Relaxed structures: MgHf2Ni9

In MgHf2Ni9, one Ni atom in 27 (site 2 of 3) was replaced by Fe, Co or Cu. All runs used one cell of 36 atoms, in which the atoms and the lattice relaxed.

MgHf2Ni9 (C2/m), spin-polarized, relaxed in PBEsol:
{"group": "C2/m", "cell": {"a": 8.239, "b": 4.757, "c": 8.246, "beta": 109.46}, "sites": [["Hf", "4i", 0.1378, 0, 0.4134], ["Mg", "2a", 0, 0, 0], ["Ni", "2d", 0, 0.5, 0.5], ["Ni", "4i", 0.0869, 0.5, 0.2538], ["Ni", "4i", 0.1662, 0.5, 0.9987], ["Ni", "8j", 0.1666, 0.2465, 0.7462]]}

Fe substituting for Ni (site 2 of 3) in MgHf2Ni9 (C2/m), 1 in 27, spin-polarized, relaxed in PBEsol:
36
Lattice="0 8.2526 -0.0002 -7.1476 4.1263 -0.0001 0 -2.751 7.7734" pbc="T T T"
Mg -0.085 0.054 0.001
Ni -0.001 2.762 0.011
Mg -2.298 4.18 0.001
Ni -2.381 6.888 0.011
Fe -4.765 10.991 0.007
Ni -3.559 2.055 1.998
Ni -1.216 2.057 1.95
Ni -4.765 4.143 1.985
Ni -5.942 6.171 1.966
Ni -3.588 6.171 1.966
Ni -1.167 6.183 1.95
Ni -7.142 8.275 1.966
Ni -2.388 8.275 1.966
Ni -5.972 10.308 1.998
Hf -0.008 0.004 3.212
Hf -2.374 4.131 3.211
Hf -4.765 8.244 3.204
Ni -0.021 2.742 3.873
Ni -4.765 2.768 3.904
Ni -2.362 6.868 3.873
Hf -2.386 1.379 4.571
Hf -4.765 5.495 4.568
Hf -7.144 9.631 4.571
Ni -1.18 -0.677 5.813
Ni -4.765 1.357 5.793
Ni -5.975 3.445 5.819
Ni -3.556 3.445 5.819
Ni -1.202 3.45 5.812
Ni -7.145 5.485 5.804
Ni -2.385 5.485 5.804
Ni -5.942 7.572 5.771
Ni -3.588 7.572 5.771
Ni -4.765 2.653 7.767
Mg -4.765 5.395 7.771
Ni -7.046 6.923 7.76
Ni -2.484 6.923 7.76

Co substituting for Ni (site 2 of 3) in MgHf2Ni9 (C2/m), 1 in 27, spin-polarized, relaxed in PBEsol:
36
Lattice="0 8.2475 0.001 -7.141 4.1237 0.0005 0 -2.7482 7.7657" pbc="T T T"
Mg -0.043 0.025 0.001
Mg -2.338 4.149 0.002
Ni -7.137 6.875 0.012
Ni -2.384 6.875 0.012
Mg -4.761 8.197 0
Co -4.761 10.989 0.003
Ni -3.557 2.054 1.971
Ni -1.211 2.054 1.962
Ni -4.761 4.139 1.962
Ni -5.934 6.171 1.972
Ni -3.587 6.171 1.972
Ni -1.169 6.177 1.963
Ni -7.138 8.269 1.97
Ni -2.383 8.269 1.97
Ni -5.965 10.302 1.972
Hf -0.002 0.001 3.21
Hf -2.378 4.125 3.21
Hf -4.761 8.246 3.208
Ni -0.008 2.747 3.879
Ni -4.761 2.755 3.886
Ni -2.372 6.871 3.879
Hf -2.382 1.376 4.564
Hf -4.761 5.498 4.563
Hf -7.14 9.623 4.565
Ni -1.175 -0.677 5.802
Ni -4.761 1.356 5.798
Ni 0 1.357 5.799
Ni -5.968 3.447 5.801
Ni -3.554 3.447 5.801
Ni -1.205 3.447 5.803
Ni -2.381 5.481 5.8
Ni -5.934 7.571 5.79
Ni -3.588 7.571 5.79
Ni -4.761 2.704 7.757
Ni -7.087 6.899 7.756
Ni -2.435 6.899 7.756

Cu substituting for Ni (site 2 of 3) in MgHf2Ni9 (C2/m), 1 in 27, spin-polarized, relaxed in PBEsol:
36
Lattice="0 8.2471 -0.0001 -7.1431 4.1235 0 0 -2.7491 7.7807" pbc="T T T"
Cu -4.762 2.744 0.018
Ni -0.001 2.753 0.01
Ni -2.38 6.877 0.009
Ni -3.548 2.048 1.999
Ni -1.206 2.054 1.968
Ni -4.762 4.15 1.995
Ni -5.939 6.175 1.974
Ni -3.585 6.175 1.974
Ni -1.175 6.178 1.968
Ni -7.141 8.264 1.974
Ni -2.383 8.264 1.974
Ni -5.977 10.295 1.999
Hf -0.004 0.002 3.213
Hf -2.377 4.126 3.213
Hf -4.762 8.242 3.215
Ni -0.007 2.746 3.888
Ni -4.762 2.755 3.899
Ni -2.374 6.869 3.888
Hf -2.382 1.377 4.562
Hf -4.762 5.494 4.56
Hf -7.142 9.624 4.562
Ni -1.175 -0.675 5.806
Ni -4.762 1.361 5.797
Ni -5.972 3.445 5.809
Ni -3.553 3.445 5.809
Ni -1.206 3.449 5.805
Ni -7.141 5.479 5.803
Ni -2.383 5.479 5.803
Ni -5.941 7.567 5.789
Ni -3.583 7.567 5.789
Mg -0.012 -2.74 7.778
Mg -2.369 1.383 7.778
Ni -0.005 2.742 7.77
Ni -4.762 2.757 7.773
Mg -4.762 5.48 7.778
Ni -2.376 6.866 7.77
